Crystal record: LaInAs (I41md)

This crystal was modelled from LaInBi (I41md; itself made from LaGe2 by substitution) by replacing Bi by Pb, then replacing Pb by As.

Structure relaxed by PBE in a DFT program. Relaxed separately: the machine-learned potential PET-OMat-S and r2SCAN.

Computing times, on virtual CPUs of a shared Intel Xeon (Granite Rapids) server
Method | k-points | One run
PBE | 9×9×9 | 2.6 min on 1 CPU
r2SCAN | 9×9×9 | 58 s on 2 CPUs
PET-OMat-S | n/a | under 1 s on 1 CPU
One run is the wall time to compute the 6-atom cell from scratch, at fixed geometry with those k-points, plus any analysis of its bands, orbitals and charges, which differs between methods.

A machine-learned potential finds that this structure, once disturbed, distorts and gains at least 71 meV per atom. The density of states is a broadened average over interpolated bands, and can be 20% or more from the value at the Fermi level itself.

Tetragonal, I41md (No. 109), with a = 4.148 Å, c = 19.705 Å
In 4a (0, 0, 0.1662)
La 4a (0, 0, 0.7665)
As 4a (0, 0, 0.3172)

Property | PBE | PET-OMat-S | r2SCAN
Formation energy (eV/atom) | −0.744 | −0.731 | −0.894
Volume per atom (Å³) | 28.25 | 28.51 | 27.89
Bulk modulus (GPa) | n/a | 43 | n/a
Density of states at E_F (states/eV per atom) | 0.40 | n/a | 0.36

It has no band gap in PBE.

At 0 K, PET-OMat-S finds it unstable, with imaginary vibration in a supercell of 24 atoms (down to 43i cm⁻¹).